Relaxed structures: CsKAg2O4

Biaxial strain was applied to CsKAg2O4 in the (001) plane. Positive strain is tensile. Indices refer to the conventional cell of the ordered crystal (C2). The atoms and the rest of the lattice relaxed, so that the only stress is the imposed one.

CsKAg2O4 (C2), relaxed in r2SCAN (our DFT code):
{"group": "C2", "cell": {"a": 6.973, "b": 9.489, "c": 5.831, "beta": 108.75}, "sites": [["Ag", "4c", 0.0023, 0.9973, 0.7509], ["Cs", "2a", 0, 0.6527, 0], ["K", "2b", 0, 0.3661, 0.5], ["O", "4c", 0.1993, 0.0375, 0.5723], ["O", "4c", 0.1997, 0.9558, 0.0813]]}

CsKAg2O4 (C2), relaxed in SCAN+rVV10 (VASP):
{"group": "C2", "cell": {"a": 6.945, "b": 9.249, "c": 5.804, "beta": 108.4}, "sites": [["Ag", "4c", 0.0027, 0.9981, 0.2509], ["Cs", "2b", 0, 0.6502, 0.5], ["K", "2a", 0, 0.3617, 0], ["O", "4c", 0.199, 0.041, 0.0701], ["O", "4c", 0.1994, 0.9549, 0.5805]]}

CsKAg2O4 (C2), relaxed in r2SCAN+D3(BJ) (our DFT code):
{"group": "C2", "cell": {"a": 6.94, "b": 9.274, "c": 5.806, "beta": 108.27}, "sites": [["Ag", "4c", 0.0025, 0.9983, 0.751], ["Cs", "2a", 0, 0.6504, 0], ["K", "2b", 0, 0.3616, 0.5], ["O", "4c", 0.1994, 0.042, 0.5698], ["O", "4c", 0.1998, 0.9537, 0.08]]}

CsKAg2O4 (C2), -1% biaxial strain in the (001) plane, relaxed in r2SCAN (our DFT code):
{"group": "C2", "cell": {"a": 6.902, "b": 9.393, "c": 5.825, "beta": 108.03}, "sites": [["Ag", "4c", 0.0024, 0.9979, 0.7509], ["Cs", "2a", 0, 0.6523, 0], ["K", "2b", 0, 0.3627, 0.5], ["O", "4c", 0.2001, 0.0403, 0.569], ["O", "4c", 0.2004, 0.9543, 0.0785]]}

CsKAg2O4 (C2), -1% biaxial strain in the (001) plane, relaxed in PBEsol (our DFT code):
{"group": "C2", "cell": {"a": 6.846, "b": 9.33, "c": 5.811, "beta": 108.48}, "sites": [["Ag", "4c", 0.0024, 0.9978, 0.7509], ["Cs", "2a", 0, 0.6516, 0], ["K", "2b", 0, 0.3625, 0.5], ["O", "4c", 0.201, 0.0414, 0.5709], ["O", "4c", 0.2014, 0.9538, 0.0799]]}

CsKAg2O4 (C2), -1% biaxial strain in the (001) plane, relaxed in SCAN+rVV10 (VASP):
{"group": "C2", "cell": {"a": 6.874, "b": 9.155, "c": 5.801, "beta": 107.78}, "sites": [["Ag", "4c", 0.0031, 0.9985, 0.251], ["Cs", "2b", 0, 0.6497, 0.5], ["K", "2a", 0, 0.3597, 0], ["O", "4c", 0.1998, 0.0434, 0.067], ["O", "4c", 0.2001, 0.9534, 0.5783]]}

CsKAg2O4 (C2), -1% biaxial strain in the (001) plane, relaxed in r2SCAN+D3(BJ) (our DFT code):
{"group": "C2", "cell": {"a": 6.869, "b": 9.181, "c": 5.803, "beta": 107.64}, "sites": [["Ag", "4c", 0.0027, 0.9987, 0.7509], ["Cs", "2a", 0, 0.6498, 0], ["K", "2b", 0, 0.3595, 0.5], ["O", "4c", 0.2002, 0.0443, 0.5669], ["O", "4c", 0.2005, 0.9523, 0.0775]]}

CsKAg2O4 (C2), -2% biaxial strain in the (001) plane, relaxed in r2SCAN (our DFT code):
{"group": "C2", "cell": {"a": 6.833, "b": 9.299, "c": 5.821, "beta": 107.36}, "sites": [["Ag", "4c", 0.0025, 0.9983, 0.7508], ["Cs", "2a", 0, 0.6519, 0], ["K", "2b", 0, 0.3599, 0.5], ["O", "4c", 0.2009, 0.0429, 0.566], ["O", "4c", 0.201, 0.9529, 0.0758]]}

CsKAg2O4 (C2), -2% biaxial strain in the (001) plane, relaxed in PBEsol (our DFT code):
{"group": "C2", "cell": {"a": 6.777, "b": 9.235, "c": 5.809, "beta": 107.85}, "sites": [["Ag", "4c", 0.0026, 0.9983, 0.2508], ["Cs", "2b", 0, 0.6513, 0.5], ["K", "2a", 0, 0.3598, 0], ["O", "4c", 0.2018, 0.0436, 0.068], ["O", "4c", 0.2021, 0.9526, 0.5774]]}

CsKAg2O4 (C2), -2% biaxial strain in the (001) plane, relaxed in SCAN+rVV10 (VASP):
{"group": "C2", "cell": {"a": 6.804, "b": 9.063, "c": 5.802, "beta": 107.23}, "sites": [["Ag", "4c", 0.0035, 0.9989, 0.2511], ["Cs", "2b", 0, 0.6493, 0.5], ["K", "2a", 0, 0.3579, 0], ["O", "4c", 0.2007, 0.0454, 0.0643], ["O", "4c", 0.2009, 0.9521, 0.5763]]}

CsKAg2O4 (C2), -2% biaxial strain in the (001) plane, relaxed in r2SCAN+D3(BJ) (our DFT code):
{"group": "C2", "cell": {"a": 6.8, "b": 9.088, "c": 5.802, "beta": 107.02}, "sites": [["Ag", "4c", 0.0028, 0.999, 0.7508], ["Cs", "2a", 0, 0.6493, 0], ["K", "2b", 0, 0.3578, 0.5], ["O", "4c", 0.2011, 0.951, 0.075], ["O", "4c", 0.2012, 0.0465, 0.564]]}

CsKAg2O4 (C2), -3% biaxial strain in the (001) plane, relaxed in r2SCAN (our DFT code):
{"group": "C2", "cell": {"a": 6.763, "b": 9.204, "c": 5.819, "beta": 106.71}, "sites": [["Ag", "4c", 0.0026, 0.9987, 0.7507], ["Cs", "2a", 0, 0.6514, 0], ["K", "2b", 0, 0.3576, 0.5], ["O", "4c", 0.2016, 0.9515, 0.0733], ["O", "4c", 0.2019, 0.0452, 0.563]]}

CsKAg2O4 (C2), -3% biaxial strain in the (001) plane, relaxed in PBEsol (our DFT code):
{"group": "C2", "cell": {"a": 6.707, "b": 9.141, "c": 5.809, "beta": 107.24}, "sites": [["Ag", "4c", 0.0027, 0.9986, 0.2507], ["Cs", "2b", 0, 0.651, 0.5], ["K", "2a", 0, 0.3576, 0], ["O", "4c", 0.2027, 0.9514, 0.575], ["O", "4c", 0.2028, 0.0457, 0.0653]]}

CsKAg2O4 (C2), -3% biaxial strain in the (001) plane, relaxed in SCAN+rVV10 (VASP):
{"group": "C2", "cell": {"a": 6.735, "b": 8.97, "c": 5.803, "beta": 106.7}, "sites": [["Ag", "4c", 0.0035, 0.9993, 0.7511], ["Cs", "2a", 0, 0.6486, 0], ["K", "2b", 0, 0.3563, 0.5], ["O", "4c", 0.2015, 0.9507, 0.0742], ["O", "4c", 0.2017, 0.0474, 0.5619]]}

CsKAg2O4 (C2), -3% biaxial strain in the (001) plane, relaxed in r2SCAN+D3(BJ) (our DFT code):
{"group": "C2", "cell": {"a": 6.731, "b": 8.995, "c": 5.801, "beta": 106.42}, "sites": [["Ag", "4c", 0.0029, 0.9993, 0.2507], ["Cs", "2b", 0, 0.6487, 0.5], ["K", "2a", 0, 0.3564, 0], ["O", "4c", 0.2018, 0.9496, 0.5727], ["O", "4c", 0.2021, 0.0486, 0.0613]]}

CsKAg2O4 (C2), -3% biaxial strain in the (001) plane, other dimensions held, relaxed in r2SCAN (our DFT code):
{"group": "C2", "cell": {"a": 6.764, "b": 9.204, "c": 5.813, "beta": 108.2}, "sites": [["Ag", "4c", 0.0028, 0.9985, 0.251], ["Cs", "2b", 0, 0.6529, 0.5], ["K", "2a", 0, 0.3574, 0], ["O", "4c", 0.2033, 0.0435, 0.0686], ["O", "4c", 0.2039, 0.9529, 0.5797]]}

CsKAg2O4 (C2), -3% biaxial strain in the (001) plane, other dimensions held, relaxed in PBEsol (our DFT code):
{"group": "C2", "cell": {"a": 6.709, "b": 9.141, "c": 5.796, "beta": 108.6}, "sites": [["Ag", "4c", 0.0029, 0.9984, 0.751], ["Cs", "2a", 0, 0.6523, 0], ["K", "2b", 0, 0.3571, 0.5], ["O", "4c", 0.2042, 0.0447, 0.5703], ["O", "4c", 0.2049, 0.9522, 0.081]]}

CsKAg2O4 (C2), -3% biaxial strain in the (001) plane, other dimensions held, relaxed in SCAN+rVV10 (VASP):
{"group": "C2", "cell": {"a": 6.736, "b": 8.97, "c": 5.785, "beta": 107.82}, "sites": [["Ag", "4c", 0.0034, 0.9992, 0.2513], ["Cs", "2b", 0, 0.6499, 0.5], ["K", "2a", 0, 0.3558, 0], ["O", "4c", 0.203, 0.0466, 0.0663], ["O", "4c", 0.2034, 0.9514, 0.579]]}

CsKAg2O4 (C2), -3% biaxial strain in the (001) plane, other dimensions held, relaxed in r2SCAN+D3(BJ) (our DFT code):
{"group": "C2", "cell": {"a": 6.731, "b": 8.995, "c": 5.788, "beta": 107.73}, "sites": [["Ag", "4c", 0.0031, 0.9991, 0.7511], ["Cs", "2a", 0, 0.65, 0], ["K", "2b", 0, 0.356, 0.5], ["O", "4c", 0.2034, 0.0474, 0.5661], ["O", "4c", 0.2039, 0.9505, 0.0786]]}
